Computed properties of MnFe11Ag4Pd2Ni2 (I4mm)

MnFe11Ag4Pd2Ni2 was built from Fe6Pt2PdNi (P4mm; itself made from Fe3Ni2 by substitution) by replacing 8.33% of the Fe by Mn in an ordered pattern, then replacing Pt by Ag.

PBEsol: plane-wave DFT, gave the structure
PET-OMat-S: machine-learned potential, relaxed for itself
r2SCAN: meta-GGA DFT, relaxed for itself

Computing times, on virtual CPUs of a shared Intel Xeon server
Method | k-points | One run
PBEsol | 8×8×8 | 3.7 min on 8 CPUs
r2SCAN | 8×8×8 | 2.5 min on 8 CPUs
PET-OMat-S | n/a | under 1 s on 1 CPU
One run is the wall time to compute the 20-atom cell from scratch, at fixed geometry with those k-points, plus any analysis of its bands, orbitals and charges, which differs between methods.

The formation energy's elemental references include antiferromagnetic fcc Mn. The spins were started parallel, and another order may lie lower.

Formation energy (eV/atom): PBEsol gives 0.209, PET-OMat-S gives 0.172, r2SCAN gives 0.125
Spin moment per atom (μB): PBEsol gives 1.68, r2SCAN gives 1.95
Volume per atom (Å³): PBEsol gives 12.78, PET-OMat-S gives 13.47, r2SCAN gives 13.55
Bulk modulus (GPa): PET-OMat-S gives 101

It has no band gap in PBEsol, and the states at the Fermi level are mainly Fe d.

At 0 K, PET-OMat-S finds a vibration that is very soft or unstable. In PBEsol it is unstable against its elements.

data_MnFe11Ag4Pd2Ni2
_symmetry_space_group_name_H-M 'I4mm'
_symmetry_Int_Tables_number 107
_cell_length_a 3.759
_cell_length_b 3.759
_cell_length_c 36.188
_cell_angle_alpha 90
_cell_angle_beta 90
_cell_angle_gamma 90
loop_
_atom_site_label
_atom_site_fract_x
_atom_site_fract_y
_atom_site_fract_z
Mn1 0 0 0.4586
Fe1 0 0 0.9612
Fe2 0 0 0.0442
Fe3 0 0 0.5431
Fe4 0 0 0.1551
Fe5 0 0 0.6551
Fe6 0 0 0.2443
Fe7 0 0 0.7443
Fe8 0 0 0.3469
Fe9 0 0 0.8471
Fe10 0 0.5 0.0029
Ni1 0 0.5 0.1991
Pd1 0 0.5 0.2961
Ag1 0 0.5 0.0993
Ag2 0 0.5 0.4028